Relaxed structures: CrPd5P

In CrPd5P, every Pd atom was replaced by Ni, Cu, Ag or Pt. Each began in the structure of CrPd5P, and the atoms and the lattice relaxed within its symmetry.

CrPd5P (P4/mmm), spin-polarized, relaxed in LDA (GPAW):
{"group": "P4/mmm", "cell": {"a": 3.84, "c": 6.684}, "sites": [["Cr", "1a", 0, 0, 0], ["P", "1d", 0.5, 0.5, 0.5], ["Pd", "1c", 0.5, 0.5, 0], ["Pd", "4i", 0, 0.5, 0.2902]]}

CrPt5P (P4/mmm), spin-polarized, relaxed in LDA (GPAW) (doubtful):
{"group": "P4/mmm", "cell": {"a": 3.862, "c": 6.784}, "sites": [["Cr", "1a", 0, 0, 0], ["P", "1d", 0.5, 0.5, 0.5], ["Pt", "1c", 0.5, 0.5, 0], ["Pt", "4i", 0, 0.5, 0.2875]]}

CrAg5P (P4/mmm), held on the lattice of CrPd5P, spin-polarized, relaxed in PBEsol (VASP) (doubtful):
{"group": "P4/mmm", "cell": {"a": 3.872, "c": 6.755}, "sites": [["Ag", "1c", 0.5, 0.5, 0], ["Ag", "4i", 0, 0.5, 0.2832], ["Cr", "1a", 0, 0, 0], ["P", "1d", 0.5, 0.5, 0.5]]}
